Relaxed structures: Hf2N

In Hf2N, every Hf atom was replaced by Ti or Zr. Each began in the structure of Hf2N, and the atoms and the lattice relaxed within its symmetry.

Hf2N (R-3m), relaxed in PBEsol (VASP):
{"group": "R-3m", "cell": {"a": 3.194, "c": 15.391}, "sites": [["Hf", "6c", 0, 0, 0.2535], ["N", "3a", 0, 0, 0]]}

Hf2N (R-3m), relaxed in LDA (ABINIT):
{"group": "R-3m", "cell": {"a": 3.159, "c": 15.232}, "sites": [["Hf", "6c", 0, 0, 0.2534], ["N", "3a", 0, 0, 0]]}

Hf2N (R-3m), relaxed in r2SCAN (VASP):
{"group": "R-3m", "cell": {"a": 3.211, "c": 15.507}, "sites": [["Hf", "6c", 0, 0, 0.2535], ["N", "3a", 0, 0, 0]]}

Hf2N (R-3m), relaxed in OFR2 (VASP):
{"group": "R-3m", "cell": {"a": 3.199, "c": 15.436}, "sites": [["Hf", "6c", 0, 0, 0.2532], ["N", "3a", 0, 0, 0]]}

Hf2N (R-3m), relaxed in BLYP (SIESTA):
{"group": "R-3m", "cell": {"a": 3.258, "c": 15.772}, "sites": [["Hf", "6c", 0, 0, 0.2523], ["N", "3a", 0, 0, 0]]}

Ti2N (R-3m), relaxed in LDA (ABINIT):
{"group": "R-3m", "cell": {"a": 2.966, "c": 14.039}, "sites": [["N", "3a", 0, 0, 0], ["Ti", "6c", 0, 0, 0.2542]]}

Ti2N (R-3m), relaxed in OFR2 (VASP):
{"group": "R-3m", "cell": {"a": 2.998, "c": 14.248}, "sites": [["N", "3a", 0, 0, 0], ["Ti", "6c", 0, 0, 0.2541]]}

Ti2N (R-3m), relaxed in BLYP (SIESTA):
{"group": "R-3m", "cell": {"a": 3.056, "c": 14.5}, "sites": [["N", "3a", 0, 0, 0], ["Ti", "6c", 0, 0, 0.2539]]}

Zr2N (R-3m), relaxed in PBEsol (VASP):
{"group": "R-3m", "cell": {"a": 3.254, "c": 15.641}, "sites": [["N", "3a", 0, 0, 0], ["Zr", "6c", 0, 0, 0.2548]]}

Zr2N (R-3m), relaxed in LDA (ABINIT):
{"group": "R-3m", "cell": {"a": 3.232, "c": 15.534}, "sites": [["N", "3a", 0, 0, 0], ["Zr", "6c", 0, 0, 0.2547]]}

Zr2N (R-3m), relaxed in OFR2 (VASP):
{"group": "R-3m", "cell": {"a": 3.265, "c": 15.71}, "sites": [["N", "3a", 0, 0, 0], ["Zr", "6c", 0, 0, 0.2547]]}

Zr2N (R-3m), relaxed in BLYP (SIESTA):
{"group": "R-3m", "cell": {"a": 3.325, "c": 16.015}, "sites": [["N", "3a", 0, 0, 0], ["Zr", "6c", 0, 0, 0.2541]]}

Ti2N (R-3m), held on the lattice of Hf2N, relaxed in PBEsol (VASP):
{"group": "R-3m", "cell": {"a": 3.194, "c": 15.391}, "sites": [["N", "3a", 0, 0, 0], ["Ti", "6c", 0, 0, 0.2637]]}

Ti2N (R-3m), held on the lattice of Hf2N, relaxed in LDA (ABINIT):
{"group": "R-3m", "cell": {"a": 3.16, "c": 15.231}, "sites": [["N", "3a", 0, 0, 0], ["Ti", "6c", 0, 0, 0.2635]]}

Ti2N (R-3m), held on the lattice of Hf2N, relaxed in r2SCAN (VASP):
{"group": "R-3m", "cell": {"a": 3.211, "c": 15.508}, "sites": [["N", "3a", 0, 0, 0], ["Ti", "6c", 0, 0, 0.2628]]}

Ti2N (R-3m), held on the lattice of Hf2N, relaxed in OFR2 (VASP):
{"group": "R-3m", "cell": {"a": 3.199, "c": 15.437}, "sites": [["N", "3a", 0, 0, 0], ["Ti", "6c", 0, 0, 0.2628]]}

Ti2N (R-3m), held on the lattice of Hf2N, relaxed in BLYP (SIESTA):
{"group": "R-3m", "cell": {"a": 3.258, "c": 15.771}, "sites": [["N", "3a", 0, 0, 0], ["Ti", "6c", 0, 0, 0.2636]]}
